Relaxed structures: KLiSn4I10

In KLiSn4I10, every I atom was replaced by Cl or Br. Each began in the structure of KLiSn4I10, and the atoms and the lattice relaxed within its symmetry.

KLiSn4I10 (I422), unstable to distortion according to a learned potential, relaxed in PBEsol (GPAW):
{"group": "I422", "cell": {"a": 8.533, "c": 15.352}, "sites": [["I", "4e", 0, 0, 0.226], ["I", "16k", 0.1436, 0.3208, 0.6092], ["K", "2a", 0, 0, 0], ["Li", "2b", 0, 0, 0.5], ["Sn", "8j", 0.1622, 0.3378, 0.25]]}

KLiSn4I10 (I422), unstable to distortion according to a learned potential, relaxed in optB88-vdW (CP2K):
{"group": "I422", "cell": {"a": 8.92, "c": 15.609}, "sites": [["I", "4e", 0, 0, 0.2228], ["I", "16k", 0.1417, 0.321, 0.6076], ["K", "2a", 0, 0, 0], ["Li", "2b", 0, 0, 0.5], ["Sn", "8j", 0.1705, 0.3295, 0.25]]}

KLiSn4Cl10 (I422), unstable to distortion according to a learned potential, relaxed in PBEsol (GPAW):
{"group": "I422", "cell": {"a": 7.668, "c": 13.691}, "sites": [["Cl", "4e", 0, 0, 0.2273], ["Cl", "16k", 0.1526, 0.3108, 0.6113], ["K", "2a", 0, 0, 0], ["Li", "2b", 0, 0, 0.5], ["Sn", "8j", 0.1622, 0.3378, 0.25]]}

KLiSn4Cl10 (I422), unstable to distortion according to a learned potential, relaxed in optB88-vdW (CP2K):
{"group": "I422", "cell": {"a": 7.995, "c": 13.494}, "sites": [["Cl", "4e", 0, 0, 0.2307], ["Cl", "16k", 0.15, 0.3186, 0.6081], ["K", "2a", 0, 0, 0], ["Li", "2b", 0, 0, 0.5], ["Sn", "8j", 0.1688, 0.3312, 0.25]]}

KLiSn4Br10 (I422), unstable to distortion according to a learned potential, relaxed in PBEsol (GPAW):
{"group": "I422", "cell": {"a": 8.023, "c": 14.357}, "sites": [["Br", "4e", 0, 0, 0.2266], ["Br", "16k", 0.1472, 0.3169, 0.61], ["K", "2a", 0, 0, 0], ["Li", "2b", 0, 0, 0.5], ["Sn", "8j", 0.1629, 0.3371, 0.25]]}

KLiSn4Br10 (I422), unstable to distortion according to a learned potential, relaxed in optB88-vdW (CP2K):
{"group": "I422", "cell": {"a": 8.361, "c": 14.281}, "sites": [["Br", "4e", 0, 0, 0.228], ["Br", "16k", 0.1456, 0.3215, 0.607], ["K", "2a", 0, 0, 0], ["Li", "2b", 0, 0, 0.5], ["Sn", "8j", 0.1696, 0.3304, 0.25]]}

KLiSn4Br10 (I422), held on the lattice of KLiSn4I10, relaxed in r2SCAN (VASP):
{"group": "I422", "cell": {"a": 8.844, "c": 15.841}, "sites": [["Br", "4e", 0, 0, 0.2176], ["Br", "16k", 0.1434, 0.3074, 0.6216], ["K", "2a", 0, 0, 0], ["Li", "2b", 0, 0, 0.5], ["Sn", "8j", 0.1927, 0.3073, 0.25]]}

KLiSn4Br10 (I422), held on the lattice of KLiSn4I10, relaxed in PBEsol (GPAW):
{"group": "I422", "cell": {"a": 8.533, "c": 15.352}, "sites": [["Br", "4e", 0, 0, 0.2173], ["Br", "16k", 0.1389, 0.3105, 0.6206], ["K", "2a", 0, 0, 0], ["Li", "2b", 0, 0, 0.5], ["Sn", "8j", 0.1819, 0.3181, 0.25]]}

KLiSn4Br10 (I422), held on the lattice of KLiSn4I10, relaxed in optB88-vdW (CP2K):
{"group": "I422", "cell": {"a": 8.92, "c": 15.607}, "sites": [["Br", "4e", 0, 0, 0.2148], ["Br", "16k", 0.14, 0.309, 0.6185], ["K", "2a", 0, 0, 0], ["Li", "2b", 0, 0, 0.5], ["Sn", "8j", 0.1877, 0.3123, 0.25]]}
